Relaxed structures: Pd2SeS3

Sheets with different numbers of (010) layers were taken from layered Pd2SeS3, stacked as in the bulk. Indices refer to the conventional cell of the ordered crystal (Pc). Each sheet stands free in vacuum, and its atoms and in-plane lattice relaxed.

A sheet of Pd2SeS3 (Pc), 1 layer, relaxed in r2SCAN+rVV10:
12
Lattice="5.6187 -0.003 0 -0.0182 5.5063 0 0 0 18.2661" pbc="T T F"
S 2.159 2.156 6.471
S 4.982 0.583 6.563
Pd 2.801 0.042 7.201
Pd 0.029 2.733 7.195
S 0.612 4.929 7.776
Se 3.418 3.314 7.913
Se 3.427 0.561 10.353
S 0.621 2.176 10.49
Pd 2.792 2.795 11.065
Pd 0.02 5.486 11.072
S 4.973 3.336 11.704
S 2.15 4.91 11.795

A sheet of Pd2SeS3 (Pc), 1 layer, relaxed in rVV10:
12
Lattice="5.7155 -0.0034 0 -0.0188 5.6081 0 0 0 18.2661" pbc="T T F"
S 2.196 2.195 6.435
S 5.07 0.593 6.53
Pd 2.85 0.044 7.183
Pd 0.031 2.784 7.173
S 0.619 5.021 7.765
Se 3.475 3.374 7.91
Se 3.484 0.57 10.356
S 0.628 2.217 10.501
Pd 2.84 2.849 11.083
Pd 0.022 5.588 11.093
S 5.061 3.397 11.736
S 2.187 4.999 11.831

A sheet of Pd2SeS3 (Pc), 2 layers, relaxed in r2SCAN+rVV10:
24
Lattice="5.6271 -0.0032 0 -0.0183 5.524 0 0 0 25.8651" pbc="T T F"
S 2.17 2.155 6.442
S 4.998 0.583 6.533
Pd 2.815 0.036 7.165
Pd 0.038 2.738 7.158
S 0.624 4.938 7.735
Se 3.434 3.323 7.873
Se 3.427 0.573 10.317
S 0.612 2.185 10.461
Pd 0.021 0 11.081
Pd 2.782 2.792 11.071
S 4.975 3.352 11.665
S 2.148 4.929 11.743
S 2.157 2.167 14.122
S 4.984 0.59 14.201
Pd 2.791 0.03 14.794
Pd 0.012 2.762 14.784
S 0.603 4.947 15.404
Se 3.417 3.335 15.548
Se 3.443 0.561 17.992
S 0.633 2.176 18.13
Pd 2.805 2.798 18.7
Pd 0.029 5.5 18.707
S 4.989 3.345 19.332
S 2.161 4.917 19.423

A sheet of Pd2SeS3 (Pc), 2 layers, relaxed in rVV10:
24
Lattice="5.7285 -0.0027 0 -0.0181 5.6315 0 0 0 25.8651" pbc="T T F"
S 2.21 2.196 6.414
S 5.091 0.594 6.509
Pd 0.041 2.791 7.146
Pd 2.865 0.039 7.156
S 0.631 5.034 7.732
Se 3.493 3.387 7.876
Se 3.487 0.584 10.294
S 0.619 2.229 10.444
Pd 0.024 0 11.076
Pd 2.833 2.849 11.063
S 5.069 3.417 11.67
S 2.19 5.025 11.753
S 2.199 2.209 14.112
S 5.078 0.602 14.195
Pd 2.842 0.033 14.802
Pd 0.015 2.815 14.789
S 0.61 5.044 15.421
Se 3.478 3.4 15.571
Se 3.502 0.571 17.989
S 0.64 2.218 18.133
Pd 2.856 2.855 18.71
Pd 0.032 5.607 18.719
S 5.081 3.41 19.356
S 2.201 5.012 19.451

A sheet of Pd2SeS3 (Pc), 3 layers, relaxed in r2SCAN+rVV10:
36
Lattice="5.6314 -0.0028 0 -0.018 5.5324 0 0 0 33.4641" pbc="T T F"
S 5.003 0.585 6.545
S 2.173 2.157 6.454
Pd 2.818 0.036 7.174
Pd 0.04 2.741 7.168
S 0.626 4.943 7.742
Se 3.439 3.33 7.88
Se 3.433 0.573 10.313
S 0.616 2.185 10.457
Pd 2.788 2.794 11.065
Pd 0.006 5.53 11.075
S 4.982 3.357 11.655
S 2.153 4.932 11.734
S 2.164 2.167 14.096
S 4.993 0.591 14.174
Pd 2.798 0.027 14.762
Pd 0.017 2.765 14.753
S 0.609 4.951 15.373
Se 3.426 3.34 15.518
Se 3.435 0.573 17.946
S 0.618 2.185 18.091
Pd 2.789 2.793 18.702
Pd 0.008 5.532 18.712
S 4.984 3.357 19.29
S 2.155 4.934 19.368
S 2.162 2.166 21.73
S 4.991 0.591 21.809
Pd 2.797 0.027 22.399
Pd 0.015 2.764 22.389
S 0.607 4.951 23.007
Se 3.424 3.34 23.151
Se 3.448 0.563 25.584
S 0.635 2.177 25.722
Pd 2.809 2.802 26.29
Pd 0.031 5.508 26.296
S 4.994 3.351 26.919
S 2.164 4.923 27.01

A sheet of Pd2SeS3 (Pc), 3 layers, relaxed in rVV10:
36
Lattice="5.7352 -0.0024 0 -0.0179 5.6435 0 0 0 33.4641" pbc="T T F"
S 2.212 2.197 6.445
S 5.096 0.595 6.539
Pd 2.868 0.038 7.184
Pd 0.041 2.795 7.175
S 0.632 5.041 7.755
Se 3.498 3.395 7.9
Se 3.495 0.585 10.306
S 0.623 2.23 10.455
Pd 2.84 2.853 11.073
Pd 0.009 5.642 11.086
S 5.079 3.424 11.675
S 2.196 5.032 11.757
S 2.207 2.211 14.092
S 5.09 0.603 14.175
Pd 2.851 0.031 14.776
Pd 0.021 2.821 14.764
S 0.616 5.053 15.395
Se 3.488 3.407 15.544
Se 3.497 0.585 17.92
S 0.625 2.231 18.069
Pd 2.842 2.853 18.688
Pd 0.012 5.643 18.7
S 5.081 3.425 19.289
S 2.198 5.033 19.372
S 2.205 2.21 21.707
S 5.088 0.602 21.789
Pd 2.849 0.031 22.391
Pd 0.018 2.82 22.378
S 0.614 5.052 23.009
Se 3.486 3.407 23.159
Se 3.507 0.573 25.564
S 0.641 2.219 25.709
Pd 2.86 2.86 26.28
Pd 0.032 5.616 26.289
S 5.088 3.417 26.925
S 2.203 5.019 27.019
